Crystal record: LaY4GaSe4 (Cm)

This crystal was derived from La5GaSe4 (I4/m) by replacing 80% of the La by Y in an ordered pattern.

Method
Structure relaxed by PBEsol in the program VASP. Relaxed separately: the machine-learned potential PET-OMAD-S.

Computing times, on virtual CPUs of a shared Intel Xeon server
Method | k-points | One run
PBEsol (VASP) | 6×6×6 | 2.7 min on 8 CPUs
r2SCAN (VASP) | 6×6×6 | 11 min on 6 CPUs
PET-OMAD-S | n/a | under 1 s on 1 CPU
One run is the wall time to compute the 10-atom cell from scratch, at fixed geometry with those k-points, plus any analysis of its bands, orbitals and charges, which differs between methods.

The density of states is a broadened average over interpolated bands, and can be 20% or more from the value at the Fermi level itself.

Structure
The crystal is monoclinic (Cm). Its primitive cell in extended XYZ format, in Å:
10
Lattice="-4.5917 4.5758 2.8966 4.5917 -4.5758 2.8966 4.5998 4.5837 -2.8966" pbc="T T T"
Ga 0.052 -0.011 2.897
Se 6.432 0.897 0
Se -1.786 3.756 2.897
Se 0.89 2.686 0
Se 3.601 1.837 2.897
Y 0.016 9.13 0
Y 3.719 1.902 0
Y 0.89 2.708 2.897
Y 2.739 -0.905 2.897
La 1.854 5.496 0

Stability
At 0 K, PET-OMAD-S finds no imaginary vibration in a supercell of 80 atoms. Its PBEsol energy of mixing from La5GaSe4 and Y5GaSe4 in the I4/m structure is +14 meV/atom.

Properties
Property | PBEsol | PET-OMAD-S
Formation energy (eV/atom) | −1.665 | −1.654
Volume per atom (Å³) | 24.39 | 24.40
Bulk modulus (GPa) | n/a | 71
Density of states within 0.4 eV of E_F (states/eV per atom) | 0.38 | n/a

It has no band gap in PBEsol.